Computed properties of SrN3F (P21/m)

This crystal was derived from BaN3Cl (P21/m) by replacing Ba by Sr, then replacing Cl by F.

How was it computed?
The geometry is from r2SCAN (our DFT code, 500 eV cutoff) under symmetry constraints. Single-point runs followed with the hybrid HSE06 (our DFT code). Values from PBEsol (our DFT code) follow a separate relaxation.

Computing times, on virtual CPUs of a shared AMD EPYC server
Method | k-points | One run
r2SCAN (our DFT code) | 6×7×4 | 36 s on 1 CPU
PBEsol (our DFT code) | 6×7×4 | 22 s on 1 CPU
r2SCAN+D3(BJ) (our DFT code) | 6×7×4 | 19 s on 1 CPU
DD-r2SCANH (our DFT code) | 3×4×2 | 48 s on 1 CPU
HSE06 (our DFT code) | 4×4×3 | 53 s on 1 CPU
RPA@r2SCAN (VASP) | n/a | not given
HSE06+BSE (VASP) | 5×6×4 | not given
One run is the wall time to compute the 10-atom cell from scratch, at fixed geometry with those k-points, plus any analysis of its bands, orbitals and charges, which differs between methods. One run of DD-r2SCANH (our DFT code) leaves out the run for its permittivity. Semilocal runs correct the energies, forces and stresses of HSE06 (our DFT code) for a coarse k-mesh, and a single run's time leaves them out. The time of a method with +BSE in its name includes its semilocal bands and screening, but not the run whose gap it borrows. The RPA's time for a cell covers about twenty starts of its program, on the primitive cell and several k-meshes, which count as one run.

The HSE06 k-mesh is coarse, which can put its gap about 0.05 eV off.

Where are the atoms?
The crystal is monoclinic (P21/m). Its primitive cell in extended XYZ format, in Å:
10
Lattice="5.5701 0 0.1468 0 3.9096 0 -1.3509 0 6.587" pbc="T T T"
N -0.405 2.932 5.838
N 4.624 0.977 0.896
N 0.743 2.932 5.583
N 3.476 0.977 1.151
N 1.879 2.932 5.322
N 2.341 0.977 1.412
F 3.863 2.932 3.224
F 0.356 0.977 3.51
Sr 0.524 2.932 2.05
Sr 3.696 0.977 4.684

Sr has 3 F at 2.45 to 2.46 and 5 N at 2.74 to 2.83 Å.

What does the calculation predict?
Property | Method and value
Band gap (eV) | r2SCAN gives 4.83, HSE06 gives 5.70, PBEsol gives 4.36
Formation energy (eV/atom) | r2SCAN gives −1.400, PBEsol gives −1.338
Volume per atom (Å³) | r2SCAN gives 14.42, PBEsol gives 14.35
Mean static permittivity | r2SCAN gives 6.9, PBEsol gives 7.1
Bulk modulus (GPa) | PBEsol gives 34
Harmonic-mean electron mass (m_e) | r2SCAN gives 1.330, HSE06 gives 1.199, PBEsol gives 1.332

In r2SCAN the gap is indirect; the valence edge is mainly N p; the conduction edge is mainly N p. The hybrid DD-r2SCANH in our DFT code disagrees on the band gap, giving 7.60 eV. BEEF-vdW in the program VASP disagrees on the volume per atom, giving 15.76 Å³. Excitons were added by the Bethe-Salpeter equation (HSE06+BSE, in VASP), on PBEsol bands moved rigidly to the gap of HSE06. In tests, such excitons' binding energies lay up to 35% above those of published calculations. The ions are held still. In a polar crystal their screening weakens the real binding, at times severalfold if it is well under 1 eV. The equation's k-mesh and limited bands can put its refractive index 5% off, or 10% near the absorption edge. HSE06's gap is often 1 to 3 eV too narrow in a wide-gap crystal, and about 1 eV in a thin film, which puts the excitons too low by as much, and an index up to 15% too high. In HSE06+BSE, the lowest direct exciton's binding energy is 3.16 eV, the lowest bright exciton's energy is 5.06 eV and the mean refractive index at 589 nm is 1.78. The binding energy counts from the smallest direct gap, and that exciton is dark or weak.

What is known of its stability?
At 0 K, r2SCAN finds no imaginary vibration at the zone centre. The RPA's numerical error is about 5 meV per atom in a crystal with a clear gap and 15 in one without, or at times three times that, so it doesn't resolve smaller differences. In RPA@r2SCAN (VASP), at the r2SCAN geometry, this crystal's formation energy from the elements is −1.238 eV/atom.